Relaxed structures: Au6In5Bi

A uniaxial stress strained Au6In5Bi along [1-100]. Positive strain is tensile. Indices refer to the conventional cell of the ordered crystal (R32). On the hexagonal axes of the simpler crystal in which Bi and In aren't told apart, [1-100] is of the type <11-20>. The atoms and the rest of the lattice relaxed, so that the only stress is the imposed one.

Au6In5Bi (R32), relaxed in HSE12:
{"group": "R32", "cell": {"a": 7.555, "c": 16.698}, "sites": [["Au", "18f", 0.0058, 0.6568, 0.4161], ["Bi", "3b", 0, 0, 0.5], ["In", "6c", 0, 0, 0.1631], ["In", "9d", 0, 0.3353, 0]]}

Au6In5Bi (R32), +1.5% uniaxial strain along [1-100], relaxed in r2SCAN:
{"group": "C2", "cell": {"a": 11.982, "b": 7.457, "c": 7.118, "beta": 119.95}, "sites": [["Au", "4c", 0.0869, 0.569, 0.9212], ["Au", "4c", 0.0913, 0.0866, 0.435], ["Au", "4c", 0.2436, 0.5945, 0.7384], ["Bi", "2a", 0, 0.92, 0], ["In", "2b", 0, 0.7488, 0.5], ["In", "4c", 0.1629, 0.4214, 0.3357], ["In", "4c", 0.168, 0.244, 0.8371]]}

Au6In5Bi (R32), +1.5% uniaxial strain along [1-100], relaxed in PBEsol:
{"group": "C2", "cell": {"a": 11.875, "b": 7.412, "c": 7.058, "beta": 119.78}, "sites": [["Au", "4c", 0.0863, 0.5702, 0.9203], ["Au", "4c", 0.0903, 0.0866, 0.4326], ["Au", "4c", 0.2442, 0.5933, 0.7396], ["Bi", "2a", 0, 0.9201, 0], ["In", "2b", 0, 0.7487, 0.5], ["In", "4c", 0.1636, 0.4214, 0.3355], ["In", "4c", 0.1681, 0.2442, 0.8367]]}

Au6In5Bi (R32), +1.5% uniaxial strain along [1-100], relaxed in HSE06:
{"group": "C2", "cell": {"a": 11.979, "b": 7.468, "c": 7.127, "beta": 119.79}, "sites": [["Au", "4c", 0.0868, 0.5706, 0.9211], ["Au", "4c", 0.0904, 0.0859, 0.433], ["Au", "4c", 0.2446, 0.5937, 0.7399], ["Bi", "2a", 0, 0.9202, 0], ["In", "2b", 0, 0.7474, 0.5], ["In", "4c", 0.163, 0.4221, 0.3355], ["In", "4c", 0.1676, 0.2439, 0.8364]]}

Au6In5Bi (R32), +1.5% uniaxial strain along [1-100], relaxed in HSE12:
{"group": "C2", "cell": {"a": 11.97, "b": 7.45, "c": 7.123, "beta": 119.87}, "sites": [["Au", "4c", 0.087, 0.5707, 0.9212], ["Au", "4c", 0.0904, 0.0857, 0.4331], ["Au", "4c", 0.2447, 0.5939, 0.7401], ["Bi", "2a", 0, 0.9203, 0], ["In", "2b", 0, 0.7468, 0.5], ["In", "4c", 0.1629, 0.4225, 0.3354], ["In", "4c", 0.1675, 0.2437, 0.8363]]}

Au6In5Bi (R32), +3% uniaxial strain along [1-100], relaxed in r2SCAN:
{"group": "C2", "cell": {"a": 11.992, "b": 7.378, "c": 7.157, "beta": 119.21}, "sites": [["Au", "4c", 0.0869, 0.5692, 0.9208], ["Au", "4c", 0.0915, 0.0868, 0.4355], ["Au", "4c", 0.2434, 0.5943, 0.7375], ["Bi", "2a", 0, 0.9236, 0], ["In", "2b", 0, 0.745, 0.5], ["In", "4c", 0.1628, 0.4256, 0.3345], ["In", "4c", 0.1678, 0.2398, 0.8379]]}

Au6In5Bi (R32), +3% uniaxial strain along [1-100], relaxed in PBEsol:
{"group": "C2", "cell": {"a": 11.885, "b": 7.332, "c": 7.097, "beta": 119.04}, "sites": [["Au", "4c", 0.0862, 0.5702, 0.9198], ["Au", "4c", 0.0902, 0.087, 0.4327], ["Au", "4c", 0.244, 0.5929, 0.7388], ["Bi", "2a", 0, 0.9236, 0], ["In", "2b", 0, 0.745, 0.5], ["In", "4c", 0.1637, 0.4256, 0.3344], ["In", "4c", 0.1682, 0.2399, 0.8374]]}

Au6In5Bi (R32), +3% uniaxial strain along [1-100], relaxed in HSE06:
{"group": "C2", "cell": {"a": 11.997, "b": 7.383, "c": 7.169, "beta": 119.08}, "sites": [["Au", "4c", 0.0867, 0.5707, 0.9204], ["Au", "4c", 0.0904, 0.0863, 0.4331], ["Au", "4c", 0.2444, 0.5934, 0.7392], ["Bi", "2a", 0, 0.9238, 0], ["In", "2b", 0, 0.7434, 0.5], ["In", "4c", 0.1632, 0.4267, 0.3344], ["In", "4c", 0.1675, 0.2394, 0.8372]]}

Au6In5Bi (R32), +3% uniaxial strain along [1-100], relaxed in HSE12:
{"group": "C2", "cell": {"a": 11.99, "b": 7.365, "c": 7.164, "beta": 119.16}, "sites": [["Au", "4c", 0.0868, 0.5706, 0.9205], ["Au", "4c", 0.0904, 0.0861, 0.4331], ["Au", "4c", 0.2445, 0.5936, 0.7394], ["Bi", "2a", 0, 0.924, 0], ["In", "2b", 0, 0.7428, 0.5], ["In", "4c", 0.1631, 0.4271, 0.3345], ["In", "4c", 0.1675, 0.2391, 0.8371]]}

Au6In5Bi (R32), +4.5% uniaxial strain along [1-100], relaxed in r2SCAN:
{"group": "C2", "cell": {"a": 12.006, "b": 7.303, "c": 7.192, "beta": 118.46}, "sites": [["Au", "4c", 0.0867, 0.5693, 0.9202], ["Au", "4c", 0.0917, 0.0871, 0.436], ["Au", "4c", 0.243, 0.5938, 0.7366], ["Bi", "2a", 0, 0.9276, 0], ["In", "2b", 0, 0.7415, 0.5], ["In", "4c", 0.1628, 0.4295, 0.3334], ["In", "4c", 0.1678, 0.2357, 0.8386]]}

Au6In5Bi (R32), +4.5% uniaxial strain along [1-100], relaxed in PBEsol:
{"group": "C2", "cell": {"a": 11.903, "b": 7.252, "c": 7.136, "beta": 118.32}, "sites": [["Au", "4c", 0.0861, 0.5704, 0.9194], ["Au", "4c", 0.0903, 0.0872, 0.4329], ["Au", "4c", 0.2437, 0.5924, 0.7382], ["Bi", "2a", 0, 0.9275, 0], ["In", "2b", 0, 0.7412, 0.5], ["In", "4c", 0.1637, 0.4298, 0.3334], ["In", "4c", 0.1681, 0.2358, 0.8378]]}

Au6In5Bi (R32), +4.5% uniaxial strain along [1-100], relaxed in HSE06:
{"group": "C2", "cell": {"a": 12.021, "b": 7.302, "c": 7.208, "beta": 118.37}, "sites": [["Au", "4c", 0.0864, 0.571, 0.9196], ["Au", "4c", 0.0905, 0.0867, 0.4334], ["Au", "4c", 0.2439, 0.5926, 0.7381], ["Bi", "2a", 0, 0.9279, 0], ["In", "2b", 0, 0.7396, 0.5], ["In", "4c", 0.1634, 0.431, 0.3328], ["In", "4c", 0.1673, 0.2349, 0.8381]]}

Au6In5Bi (R32), +4.5% uniaxial strain along [1-100], relaxed in HSE12:
{"group": "C2", "cell": {"a": 12.019, "b": 7.278, "c": 7.203, "beta": 118.46}, "sites": [["Au", "4c", 0.0864, 0.571, 0.9195], ["Au", "4c", 0.0905, 0.0866, 0.4333], ["Au", "4c", 0.2441, 0.5928, 0.7383], ["Bi", "2a", 0, 0.9282, 0], ["In", "2b", 0, 0.7387, 0.5], ["In", "4c", 0.1634, 0.4317, 0.3328], ["In", "4c", 0.1673, 0.2344, 0.8381]]}

Au6In5Bi (R32), +4.5% uniaxial strain along [1-100], other dimensions held, relaxed in r2SCAN:
{"group": "C2", "cell": {"a": 12.048, "b": 7.545, "c": 7.199, "beta": 118.58}, "sites": [["Au", "4c", 0.087, 0.5684, 0.9215], ["Au", "4c", 0.0923, 0.087, 0.4369], ["Au", "4c", 0.2426, 0.5949, 0.7365], ["Bi", "2a", 0, 0.9225, 0], ["In", "2b", 0, 0.7479, 0.5], ["In", "4c", 0.1624, 0.4234, 0.3352], ["In", "4c", 0.168, 0.2412, 0.8385]]}

Au6In5Bi (R32), +4.5% uniaxial strain along [1-100], other dimensions held, relaxed in PBEsol:
{"group": "C2", "cell": {"a": 11.941, "b": 7.498, "c": 7.141, "beta": 118.43}, "sites": [["Au", "4c", 0.0864, 0.5702, 0.9206], ["Au", "4c", 0.0909, 0.0869, 0.4338], ["Au", "4c", 0.2436, 0.5931, 0.7382], ["Bi", "2a", 0, 0.9225, 0], ["In", "2b", 0, 0.7473, 0.5], ["In", "4c", 0.1633, 0.4234, 0.3348], ["In", "4c", 0.168, 0.2416, 0.8377]]}

Au6In5Bi (R32), +4.5% uniaxial strain along [1-100], other dimensions held, relaxed in HSE06:
{"group": "C2", "cell": {"a": 12.04, "b": 7.568, "c": 7.202, "beta": 118.37}, "sites": [["Au", "4c", 0.0868, 0.5703, 0.9213], ["Au", "4c", 0.091, 0.0863, 0.434], ["Au", "4c", 0.2438, 0.5936, 0.7385], ["Bi", "2a", 0, 0.9225, 0], ["In", "2b", 0, 0.7467, 0.5], ["In", "4c", 0.1628, 0.4238, 0.3351], ["In", "4c", 0.1675, 0.2413, 0.8375]]}

Au6In5Bi (R32), +4.5% uniaxial strain along [1-100], other dimensions held, relaxed in HSE12:
{"group": "C2", "cell": {"a": 12.03, "b": 7.555, "c": 7.195, "beta": 118.42}, "sites": [["Au", "4c", 0.0868, 0.5703, 0.9213], ["Au", "4c", 0.0911, 0.0862, 0.4341], ["Au", "4c", 0.2439, 0.5938, 0.7386], ["Bi", "2a", 0, 0.9225, 0], ["In", "2b", 0, 0.7464, 0.5], ["In", "4c", 0.1628, 0.4241, 0.3351], ["In", "4c", 0.1674, 0.2411, 0.8376]]}
